Crystal record: VSiP (P4/nmm)

VSiP was built from TaSiP (P4/nmm) by replacing Ta by V.

Method
We optimised the atoms and lattice with plane-wave r2SCAN in VASP, keeping the symmetry. For comparison we relaxed it with the hybrid HSE06 (VASP) and PBEsol (VASP).

Computing times, on virtual CPUs of a shared Intel Xeon server
Method | k-points | One run
r2SCAN (VASP) | 12×12×5 | not given
r2SCAN (GPAW) | 12×12×5 | 4.9 min on 2 CPUs
PBEsol (VASP) | 12×12×5 | not given
SCAN (GPAW) | 12×12×5 | 3.1 min on 4 CPUs
HSE12s (VASP) | 10×10×4 | not given
HSE06 (VASP) | 10×10×4 | not given
RPA@r2SCAN (VASP) | n/a | not given
PBEsol+DMFT (w2dynamics) | 14×14×6 | not given
One run is the wall time to compute the 6-atom cell from scratch, at fixed geometry with those k-points, plus any analysis of its bands, orbitals and charges, which differs between methods. HSE06 (VASP) takes its exact exchange from every second k-point along each axis. The RPA's time for a cell covers about twenty starts of its program, on the primitive cell and several k-meshes, which count as one run. DMFT's k-points and times are for primitive cells, which can have fewer atoms, and one run covers its bands and all the iterations of its loop.

The formation energy's elemental references include orthorhombic P. HSE06 tends to make a metal's bands too wide and its moments too large, so a GGA is often nearer to measurement. The density of states is a broadened average over interpolated bands, and can be 20% or more from the value at the Fermi level itself.

Structure
The crystal is tetragonal (P4/nmm). Its primitive cell in extended XYZ format, in Å:
6
Lattice="3.3029 0 0 0 3.3029 0 0 0 7.2677" pbc="T T T"
Si 0 0 0
Si 1.651 1.651 0
P 1.651 0 4.408
P 0 1.651 2.86
V 1.651 0 1.913
V 0 1.651 5.355

Stability
At 0 K, PBEsol finds no imaginary vibration at the zone centre, though the machine-learned potential SevenNet-l3i5 finds it unstable against strain. The RPA's numerical error is about 5 meV per atom in a crystal with a clear gap and 15 in one without, or at times three times that, so it doesn't resolve smaller differences. In RPA@r2SCAN (VASP), at the r2SCAN geometry, this crystal's formation energy from the elements is −0.485 eV/atom.

Properties
Formation energy (eV/atom): r2SCAN gives −0.529, HSE06 gives −0.614, PBEsol gives −0.623
Volume per atom (Å³): r2SCAN gives 13.21, HSE06 gives 12.90, PBEsol gives 12.97
Bulk modulus (GPa): r2SCAN gives 173, PBEsol gives 179
Density of states at E_F (states/eV per atom): r2SCAN gives 0.18, HSE06 gives 0.10, PBEsol gives 0.21
Shear modulus (GPa): r2SCAN gives 123, PBEsol gives 130
Debye temperature from elasticity (K): r2SCAN gives 721, PBEsol gives 736

It has no band gap in r2SCAN, and the states at the Fermi level are mainly V d. It has none in HSE12s or HSE06 either. GAM in the program VASP disagrees on the volume per atom, giving 11.89 Å³. Dynamical mean-field theory (PBEsol+DMFT in w2dynamics; U = 4.9 eV and J = 0.64 eV on V d; a static U of 2 eV on P p) describes the paramagnet at 600 K. Such results depend on U and J, and some true Mott insulators stay metals. The paramagnet is a Fermi liquid. It has a mass enhancement of 1.2 and no large unscreened d moment.